Relaxed structures: InAlPSb

The amount of Si in InAlPSb was varied, by putting it in place of one P atom in cells of 36 and 16 atoms. In each cell the atoms and the lattice relaxed.

InAlPSb (P3m1), relaxed in LDA (CP2K):
{"group": "P3m1", "cell": {"a": 4.21, "c": 6.91}, "sites": [["Al", "1a", 0, 0, 0.9765], ["In", "1b", "1/3", "2/3", 0.516], ["P", "1a", 0, 0, 0.6354], ["Sb", "1b", "1/3", "2/3", 0.1121]]}

Si substituting for P in InAlPSb (P3m1), 11.1% Si, relaxed in PBE (VASP):
{"group": "R3m", "cell": {"a": 12.885, "c": 21.276}, "sites": [["Al", "3a", 0, 0, 0.1055], ["Al", "3a", 0, 0, 0.435], ["Al", "3a", 0, 0, 0.7682], ["Al", "18c", 0.0001, 0.3337, 0.4345], ["In", "9b", 0.2187, 0.1093, 0.9505], ["In", "9b", 0.2213, 0.4427, 0.9513], ["In", "9b", 0.2219, 0.4439, 0.2836], ["P", "3a", 0, 0, 0.3229], ["P", "3a", 0, 0, 0.6559], ["P", "18c", 0.0006, 0.3325, 0.656], ["Sb", "9b", 0.2213, 0.4425, 0.8169], ["Sb", "9b", 0.2217, 0.4434, 0.4818], ["Sb", "9b", 0.2221, 0.4442, 0.1484], ["Si", "3a", 0, 0, 0.9918]]}

Si substituting for P in InAlPSb (P3m1), 11.1% Si, relaxed in LDA (CP2K):
{"group": "R3m", "cell": {"a": 12.616, "c": 20.842}, "sites": [["Al", "3a", 0, 0, 0.1021], ["Al", "3a", 0, 0, 0.4391], ["Al", "3a", 0, 0, 0.769], ["Al", "18c", 0.0007, 0.3335, 0.1018], ["In", "9b", 0.2189, 0.1095, 0.283], ["In", "9b", 0.2213, 0.4427, 0.2843], ["In", "9b", 0.222, 0.4439, 0.6164], ["P", "3a", 0, 0, 0.6561], ["P", "3a", 0, 0, 0.9891], ["P", "18c", 0.0007, 0.3349, 0.6559], ["Sb", "9b", 0.2214, 0.4428, 0.1505], ["Sb", "9b", 0.2216, 0.4433, 0.8152], ["Sb", "9b", 0.2221, 0.4442, 0.4819], ["Si", "3a", 0, 0, 0.3248]]}

Si substituting for P in InAlPSb (P3m1), 25% Si, relaxed in PBE (VASP):
16
Lattice="2.1458 -3.716 -7.151 -2.1453 3.7163 -7.151 8.5767 -0.0031 -0.0005" pbc="T T T"
P 2.161 1.248 -11.679
P 6.417 1.258 -11.68
In 4.298 -0.041 -10.869
In 8.569 -0.008 -10.896
Sb 4.308 0.002 -7.988
Sb 8.555 -0.016 -8.009
Al 2.137 1.234 -7.002
Al 4.293 -2.476 -6.915
Al 8.576 -2.472 -6.906
Al 6.439 1.231 -6.906
Si 2.133 1.232 -4.586
P 6.443 1.212 -4.529
In 0.031 0.018 -3.676
In 4.259 0.026 -3.718
Sb 4.301 0.014 -0.837
Sb 8.563 -0.011 -0.785

Si substituting for P in InAlPSb (P3m1), 25% Si, relaxed in LDA (CP2K):
16
Lattice="2.0973 -3.6372 -6.985 -2.1012 3.6349 -6.985 8.414 0.0098 0.0022" pbc="T T T"
P 2.118 1.223 -11.401
P 6.292 1.24 -11.4
In 4.216 -0.03 -10.603
In 8.404 0.004 -10.632
Sb 4.223 0.009 -7.799
Sb 8.394 -0.002 -7.823
Al 2.09 1.207 -6.857
Al 4.203 -2.421 -6.772
Al 8.403 -2.409 -6.764
Al 6.314 1.21 -6.764
Si 2.092 1.208 -4.47
P 6.321 1.194 -4.415
In 0.029 0.017 -3.578
In 4.183 0.031 -3.618
Sb 4.22 0.018 -0.814
Sb 8.403 0.003 -0.763
